Relaxed structures: Al4TiC4

A uniaxial stress strained Al4TiC4 along [1-100]. Positive strain is tensile. Indices refer to the conventional cell of the ordered crystal (P-3m1). The atoms and the rest of the lattice relaxed, so that the only stress is the imposed one.

Al4TiC4 (P-3m1), +1% uniaxial strain along [1-100], relaxed in PBE (Quantum ESPRESSO):
{"group": "C2/m", "cell": {"a": 5.763, "b": 3.282, "c": 21.568, "beta": 90.11}, "sites": [["Al", "4i", 0.0011, 0, 0.8446], ["Al", "4i", 0.0013, 0, 0.3473], ["Al", "4i", 0.1658, 0.5, 0.5466], ["Al", "4i", 0.1687, 0.5, 0.7395], ["C", "2a", 0, 0, 0], ["C", "2c", 0, 0, 0.5], ["C", "4i", 0, 0, 0.2459], ["C", "4i", 0.1674, 0.5, 0.6361], ["C", "4i", 0.1685, 0.5, 0.8856], ["Ti", "4i", 0.1669, 0.5, 0.0556]]}

Al4TiC4 (P-3m1), +2% uniaxial strain along [1-100], relaxed in PBE (Quantum ESPRESSO):
{"group": "C2/m", "cell": {"a": 5.82, "b": 3.271, "c": 21.542, "beta": 90.24}, "sites": [["Al", "4i", 0.0024, 0, 0.8447], ["Al", "4i", 0.0025, 0, 0.3472], ["Al", "4i", 0.1648, 0.5, 0.5467], ["Al", "4i", 0.1707, 0.5, 0.7396], ["C", "2a", 0, 0, 0], ["C", "2c", 0, 0, 0.5], ["C", "4i", 0, 0, 0.7541], ["C", "4i", 0.1682, 0.5, 0.6363], ["C", "4i", 0.1705, 0.5, 0.8855], ["Ti", "4i", 0.1671, 0.5, 0.0556]]}

Al4TiC4 (P-3m1), +3% uniaxial strain along [1-100], relaxed in PBE (Quantum ESPRESSO):
{"group": "C2/m", "cell": {"a": 5.877, "b": 3.26, "c": 21.514, "beta": 90.38}, "sites": [["Al", "4i", 0.0036, 0, 0.3471], ["Al", "4i", 0.0039, 0, 0.8448], ["Al", "4i", 0.1636, 0.5, 0.5467], ["Al", "4i", 0.1725, 0.5, 0.7397], ["C", "2a", 0, 0, 0], ["C", "2c", 0, 0, 0.5], ["C", "4i", 0.0002, 0, 0.754], ["C", "4i", 0.1688, 0.5, 0.6364], ["C", "4i", 0.1726, 0.5, 0.8854], ["Ti", "4i", 0.1671, 0.5, 0.0555]]}

Al4TiC4 (P-3m1), +3% uniaxial strain along [1-100], other dimensions held, relaxed in PBE (Quantum ESPRESSO):
{"group": "C2/m", "cell": {"a": 5.877, "b": 3.295, "c": 21.594, "beta": 90.0}, "sites": [["Al", "4i", 0.002, 0, 0.6529], ["Al", "4i", 0.0037, 0, 0.1551], ["Al", "4i", 0.1643, 0.5, 0.4533], ["Al", "4i", 0.171, 0.5, 0.2603], ["C", "2a", 0, 0, 0], ["C", "2c", 0, 0, 0.5], ["C", "4i", 0, 0, 0.7541], ["C", "4i", 0.1691, 0.5, 0.3635], ["C", "4i", 0.1715, 0.5, 0.1145], ["Ti", "4i", 0.167, 0.5, 0.9445]]}
